Relaxed structures: CoAgCu4

One point defect at a time was put into CoAgCu4: Co vacancy; Ag-on-Co antisite. The perfect cell has 54 atoms. Its lattice was held, and the atoms relaxed.

A neutral Co vacancy in CoAgCu4 (P4mm), 54-atom cell, spin-polarized, relaxed in r2SCAN:
{"group": "P4mm", "cell": {"a": 7.81, "c": 10.981}, "sites": [["Ag", "1a", 0, 0, 0.6697], ["Ag", "4d", 0.3331, 0.3331, 0.6642], ["Ag", "4e", 0, 0.3332, 0.6691], ["Co", "4d", 0.3363, 0.3363, 0.0104], ["Co", "4e", 0, 0.3349, 0.01], ["Cu", "1a", 0, 0, 0.3223], ["Cu", "1b", 0.5, 0.5, 0.1722], ["Cu", "1b", 0.5, 0.5, 0.4768], ["Cu", "1b", 0.5, 0.5, 0.8491], ["Cu", "4d", 0.1638, 0.1638, 0.1629], ["Cu", "4d", 0.1644, 0.1644, 0.8578], ["Cu", "4d", 0.1654, 0.1654, 0.4802], ["Cu", "4d", 0.3312, 0.3312, 0.3237], ["Cu", "4e", 0, 0.3316, 0.3218], ["Cu", "4f", 0.165, 0.5, 0.4789], ["Cu", "4f", 0.1677, 0.5, 0.1669], ["Cu", "4f", 0.1685, 0.5, 0.854]]}

A neutral Co vacancy in CoAgCu4 (P4mm), 54-atom cell, spin-polarized, relaxed in PBEsol:
{"group": "P4mm", "cell": {"a": 7.793, "c": 10.777}, "sites": [["Ag", "1a", 0, 0, 0.6741], ["Ag", "4d", 0.3331, 0.3331, 0.6649], ["Ag", "4e", 0, 0.3326, 0.6702], ["Co", "4d", 0.3341, 0.3341, 0.0101], ["Co", "4e", 0, 0.3478, 0.0094], ["Cu", "1a", 0, 0, 0.3196], ["Cu", "1b", 0.5, 0.5, 0.1675], ["Cu", "1b", 0.5, 0.5, 0.4781], ["Cu", "1b", 0.5, 0.5, 0.853], ["Cu", "4d", 0.1629, 0.1629, 0.156], ["Cu", "4d", 0.1634, 0.1634, 0.8635], ["Cu", "4d", 0.1647, 0.1647, 0.4818], ["Cu", "4d", 0.331, 0.331, 0.3235], ["Cu", "4e", 0, 0.3293, 0.3207], ["Cu", "4f", 0.164, 0.5, 0.4796], ["Cu", "4f", 0.169, 0.5, 0.1679], ["Cu", "4f", 0.1708, 0.5, 0.8518]]}

A neutral Ag-on-Co antisite in CoAgCu4 (P4mm), 54-atom cell, spin-polarized, relaxed in r2SCAN:
{"group": "P4mm", "cell": {"a": 7.81, "c": 10.981}, "sites": [["Ag", "1a", 0, 0, 0.0091], ["Ag", "1a", 0, 0, 0.6686], ["Ag", "4d", 0.3333, 0.3333, 0.6628], ["Ag", "4e", 0, 0.3335, 0.6661], ["Co", "4d", 0.3376, 0.3376, 0.0103], ["Co", "4e", 0, 0.3389, 0.0097], ["Cu", "1a", 0, 0, 0.3226], ["Cu", "1b", 0.5, 0.5, 0.1732], ["Cu", "1b", 0.5, 0.5, 0.4795], ["Cu", "1b", 0.5, 0.5, 0.8476], ["Cu", "4d", 0.1653, 0.1653, 0.4796], ["Cu", "4d", 0.1712, 0.1712, 0.1706], ["Cu", "4d", 0.1727, 0.1727, 0.8495], ["Cu", "4d", 0.3332, 0.3332, 0.3266], ["Cu", "4e", 0, 0.3341, 0.3243], ["Cu", "4f", 0.1655, 0.5, 0.4798], ["Cu", "4f", 0.1687, 0.5, 0.1682], ["Cu", "4f", 0.169, 0.5, 0.8524]]}

A neutral Ag-on-Co antisite in CoAgCu4 (P4mm), 54-atom cell, spin-polarized, relaxed in PBEsol:
{"group": "P4mm", "cell": {"a": 7.793, "c": 10.777}, "sites": [["Ag", "1a", 0, 0, 0.0089], ["Ag", "1a", 0, 0, 0.6715], ["Ag", "4d", 0.3335, 0.3335, 0.6639], ["Ag", "4e", 0, 0.3332, 0.6663], ["Co", "4d", 0.3343, 0.3343, 0.0098], ["Co", "4e", 0, 0.3476, 0.0096], ["Cu", "1a", 0, 0, 0.3205], ["Cu", "1b", 0.5, 0.5, 0.167], ["Cu", "1b", 0.5, 0.5, 0.4812], ["Cu", "1b", 0.5, 0.5, 0.8524], ["Cu", "4d", 0.165, 0.165, 0.4807], ["Cu", "4d", 0.1721, 0.1721, 0.1674], ["Cu", "4d", 0.1731, 0.1731, 0.8518], ["Cu", "4d", 0.3339, 0.3339, 0.3262], ["Cu", "4e", 0, 0.333, 0.3239], ["Cu", "4f", 0.1653, 0.5, 0.4807], ["Cu", "4f", 0.1694, 0.5, 0.1684], ["Cu", "4f", 0.1698, 0.5, 0.851]]}
